Y3HfAl8 (P3m1)

This crystal was modelled from Sc3HfAl8 (P3m1) by replacing Sc by Y.

r2SCAN: meta-GGA DFT, gave the structure
PBEsol: plane-wave DFT, relaxed for itself

Computing times, on virtual CPUs of a shared AMD EPYC server
Method | k-points | One run
r2SCAN | 7×7×4 | 66 s on 1 CPU
PBEsol | 7×7×4 | 29 s on 1 CPU
r2SCAN+SOC | 7×7×4 | 69 s on 2 CPUs
HSE06 | 7×7×4 | 68 s on 6 CPUs
One run is the wall time to compute the 12-atom cell from scratch, at fixed geometry with those k-points, plus any analysis of its bands, orbitals and charges, which differs between methods.

The resistivity is only the part that phonons cause in a perfect, ordered crystal, by the Boltzmann equation with harmonic phonons and no thermal expansion. In tests, half of 74 compounds measured 1.1 to 2 times r2SCAN's value, or 1.2 to 2.1 times PBEsol's, in part from their defects. A quarter measured more, carbides often several times as much, and a few about a third less than was computed. Spin-orbit coupling is left out, and can matter with Hf: in tests with Ta, W, Re, Ir and Pt, leaving it out put the resistivity 4 to 36% low. The mean over directions is the inverse of the mean conductivity, and is near a polycrystal's value.

The crystal is trigonal (P3m1). Its primitive cell in fractional coordinates:
a, b, c = 5.43, 5.43, 9.113 Å; α, β, γ = 90°, 90°, 120°
Al 0.6667 0.3333 0.4358
Al 0.6667 0.3333 0.9331
Al 0.4965 0.5035 0.1775
Al 0.4965 0.9929 0.1775
Al 0.0071 0.5035 0.1775
Al 0.8361 0.1639 0.6913
Al 0.8361 0.6722 0.6913
Al 0.3278 0.1639 0.6913
Y 0 0 0.9982
Y 0 0 0.3652
Y 0.3333 0.6667 0.5041
Hf 0.3333 0.6667 0.8649

Method | Formation energy (eV/atom) | Volume per atom (Å³) | Resistivity from phonons at 300 K (mean over directions), in μΩ cm | Bulk modulus (GPa)
r2SCAN | −0.538 | 19.39 | 28.3 | n/a
PBEsol | −0.497 | 19.09 | 32.3 | 92

It has no band gap in r2SCAN, and the states at the Fermi level are mainly Y d and Al p. It has none in HSE06 either.

At 0 K, r2SCAN finds no imaginary vibration in a supercell of 96 atoms.